Crystal record: Ga2B5N6P (R3m)

The starting structure is that of BN (F-43m), with 1/7 of the N replaced by P and 2/7 of the B replaced by Ga in one ordered arrangement.

How was it computed?
Our DFT code relaxed the cell in r2SCAN, with our DFT code's soft PAW datasets, plane waves to 500 eV, Gaussian smearing of 0.1 eV. A copy was also relaxed with the machine-learned potential PET-OMAD-S and the hybrid HSE06 (our DFT code).

Computing times, on virtual CPUs of a shared AMD EPYC server
Method | k-points | One run
r2SCAN (our DFT code) | 12×12×12 | 2.1 min on 2 CPUs
r2SCAN (VASP) | 12×12×12 | not given
MS-PBEl (VASP) | 12×12×12 | not given
r2SCAN+SOC (our DFT code) | 12×12×12 | 2.7 min on 4 CPUs
HSE06 (our DFT code) | 11×11×11 | 55 s on 16 CPUs
PET-OMAD-S | n/a | under 1 s on 1 CPU
One run is the wall time to compute the 14-atom cell from scratch, at fixed geometry with those k-points, plus any analysis of its bands, orbitals and charges, which differs between methods.

The formation energy's elemental references include orthorhombic P. HSE06 tends to make a metal's bands too wide and its moments too large, so a GGA is often nearer to measurement. The density of states is a broadened average over interpolated bands, and can be 20% or more from the value at the Fermi level itself.

Where are the atoms?
data_Ga2B5N6P
_symmetry_space_group_name_H-M 'R3m'
_symmetry_Int_Tables_number 160
_cell_length_a 2.848
_cell_length_b 2.848
_cell_length_c 49.329
_cell_angle_alpha 90
_cell_angle_beta 90
_cell_angle_gamma 120
loop_
_atom_site_label
_atom_site_fract_x
_atom_site_fract_y
_atom_site_fract_z
B1 0 0 0.9951
B2 0 0 0.7177
B3 0 0 0.1478
B4 0 0 0.8562
B5 0 0 0.5645
N1 0 0 0.3945
N2 0 0 0.1173
N3 0 0 0.8252
N4 0 0 0.5335
N5 0 0 0.2415
N6 0 0 0.964
P1 0 0 0.6781
Ga1 0 0 0.4339
Ga2 0 0 0.2807

What is known of its stability?
At 0 K, PET-OMAD-S finds no imaginary vibration in a supercell of 56 atoms.

What does the calculation predict?
Property | Method and value
Formation energy (eV/atom) | r2SCAN gives −0.527, PET-OMAD-S gives −0.589, HSE06 gives −0.465
Bulk modulus (GPa) | PET-OMAD-S gives 248
Density of states within 0.4 eV of E_F (states/eV per atom) | r2SCAN gives 0.03, HSE06 gives 0.01